Crystal record: Sc2Pt4AlGe (Amm2)

The starting structure is a calculated one from the Open Quantum Materials Database.

How was it computed?
Our DFT code relaxed the cell in r2SCAN, with our DFT code's soft PAW datasets, plane waves to 500 eV, Gaussian smearing of 0.1 eV. A copy was also relaxed with PBEsol (our DFT code) and the machine-learned potential MACE-MPA-0.

Computing times, on virtual CPUs of a shared AMD EPYC server
Method | k-points | One run
r2SCAN (our DFT code) | 5×10×10 | 2.2 min on 1 CPU
r2SCAN (VASP) | 5×10×10 | not given
PBEsol (our DFT code) | 5×10×10 | 83 s on 1 CPU
v2-sregTM (VASP) | 5×10×10 | not given
r2SCAN+SOC (our DFT code) | 5×10×10 | 2.6 min on 2 CPUs
HSE06 (our DFT code) | 5×10×10 | 2 min on 8 CPUs
MACE-MPA-0 | n/a | under 1 s on 1 CPU
One run is the wall time to compute the 8-atom cell from scratch, at fixed geometry with those k-points, plus any analysis of its bands, orbitals and charges, which differs between methods.

The density of states is a broadened average over interpolated bands, and can be 20% or more from the value at the Fermi level itself.

Where are the atoms?
data_Sc2Pt4AlGe
_symmetry_space_group_name_H-M 'Amm2'
_symmetry_Int_Tables_number 38
_cell_length_a 7.172
_cell_length_b 3.528
_cell_length_c 10.437
_cell_angle_alpha 90
_cell_angle_beta 90
_cell_angle_gamma 90
loop_
_atom_site_label
_atom_site_fract_x
_atom_site_fract_y
_atom_site_fract_z
Al1 0 0 0.2778
Sc1 0 0 0.001
Sc2 0.5 0 0.0754
Ge1 0.5 0 0.7982
Pt1 0.2008 0 0.6711
Pt2 0.2962 0 0.4096

What is known of its stability?
At 0 K, PBEsol finds no imaginary vibration at the zone centre.

What does the calculation predict?
Formation energy (eV/atom): r2SCAN gives −1.147, PBEsol gives −1.078, MACE-MPA-0 gives −1.068
Volume per atom (Å³): r2SCAN gives 16.50, PBEsol gives 16.22, MACE-MPA-0 gives 16.82
Bulk modulus (GPa): PBEsol gives 170, MACE-MPA-0 gives 153
Density of states at E_F (states/eV per atom): r2SCAN gives 0.26, PBEsol gives 0.27
Shear modulus (GPa): PBEsol gives 62, MACE-MPA-0 gives 59
Debye temperature from elasticity (K): PBEsol gives 296, MACE-MPA-0 gives 290
Highest phonon at Γ (cm⁻¹): PBEsol gives 378, MACE-MPA-0 gives 349

It has no band gap in r2SCAN. It has none in HSE06 either.